Relaxed structures: GaAl2P3

In GaAl2P3, every P atom was replaced by As or Sb. Each began in the structure of GaAl2P3, and the atoms and the lattice relaxed within its symmetry.

GaAl2P3 (C2221), relaxed in WC (SIESTA):
{"group": "C222_1", "cell": {"a": 5.488, "b": 16.47, "c": 5.49}, "sites": [["Al", "4b", 0, 0.2499, 0.25], ["Al", "4b", 0, 0.4165, 0.75], ["Ga", "4b", 0, 0.083, 0.75], ["P", "4a", 0.2493, 0.5, 0.5], ["P", "8c", 0.25, 0.3333, 0.0004]]}

GaAl2As3 (C2221), relaxed in WC (SIESTA):
{"group": "C222_1", "cell": {"a": 5.708, "b": 17.13, "c": 5.71}, "sites": [["Al", "4b", 0, 0.2499, 0.25], ["Al", "4b", 0, 0.4165, 0.75], ["As", "4a", 0.249, 0.5, 0.5], ["As", "8c", 0.2498, 0.3332, 0.0002], ["Ga", "4b", 0, 0.0831, 0.75]]}

GaAl2Sb3 (C2221), relaxed in WC (SIESTA):
{"group": "C222_1", "cell": {"a": 6.178, "b": 18.531, "c": 6.179}, "sites": [["Al", "4b", 0, 0.2497, 0.25], ["Al", "4b", 0, 0.4166, 0.75], ["Ga", "4b", 0, 0.0829, 0.75], ["Sb", "4a", 0.2492, 0, 0], ["Sb", "8c", 0.2493, 0.1664, 0.5017]]}

GaAl2As3 (C2221), held on the lattice of GaAl2P3, relaxed in WC (SIESTA):
{"group": "C222_1", "cell": {"a": 5.488, "b": 16.47, "c": 5.49}, "sites": [["Al", "4b", 0, 0.2499, 0.25], ["Al", "4b", 0, 0.4162, 0.75], ["As", "4a", 0.2483, 0.5, 0.5], ["As", "8c", 0.2497, 0.1668, 0.5007], ["Ga", "4b", 0, 0.0828, 0.75]]}
